Crystal record: SnCd2F6 (Cmmm)

SnCd2F6 was derived from PbCd2F6 (I4/mmm; itself made from CdF2 by substitution) by replacing Pb by Sn, then rearranging the Cd and Sn atoms into a pattern of space group Cmmm.

PBE: plane-wave DFT (VASP), gave the structure
r2SCAN0: hybrid DFT (VASP), at the PBE geometry
PET-MAD-S 1.6: machine-learned potential, relaxed for itself

Computing times, on virtual CPUs of a shared server
Method | k-points | One run
PBE (VASP) | 4×4×4 | 4.3 min on 8 CPUs
r2SCAN+rVV10 (VASP) | 4×4×4 | 20 min on 8 CPUs
r2SCAN0 (VASP) | 2×2×2 | 11 min on 6 CPUs
PET-MAD-S 1.6 | n/a | under 1 s on 1 CPU
One run is the wall time to compute the 18-atom cell from scratch, at fixed geometry with those k-points, plus any analysis of its bands, orbitals and charges, which differs between methods.

Property | Method and value
Band gap (eV) | PBE gives 2.10, r2SCAN0 gives 4.44
Formation energy (eV/atom) | PBE gives −2.191, PET-MAD-S 1.6 gives −2.441
Volume per atom (Å³) | PBE gives 14.76, PET-MAD-S 1.6 gives 14.01
Bulk modulus (GPa) | PET-MAD-S 1.6 gives 98

In PBE the gap is nearly direct in this ordered cell; the valence edge is mainly F p and Sn s; the conduction edge is mainly Cd s and F p.

At 0 K, PET-MAD-S 1.6 finds it unstable, with imaginary vibration in a supercell of 72 atoms (down to 60i cm⁻¹).

The crystal is orthorhombic (Cmmm). Its primitive cell in POSCAR format:
SnCd2F6
1.0
-3.9868 3.9868 0
-3.9618 -3.9618 0
1.9809 1.9809 8.41
F Cd Sn
12 4 2
Direct
0.7554 0.8485 0.1857
0.2446 0.3372 0.1857
0.764 0.6737 0.8473
0.236 0.1737 0.8473
0.764 0.1737 0.8473
0.236 0.6737 0.8473
0.7554 0.0101 0.5089
0.2446 0.4988 0.5089
0.7554 0.4988 0.5089
0.2446 0.0101 0.5089
0.7554 0.3372 0.1857
0.2446 0.8485 0.1857
0.5 0.1737 0.3473
0 0.6737 0.3473
0 0.339 0.6781
0 0.0083 0.0166
0.5 0.8382 0.6763
0.5 0.5092 0.0183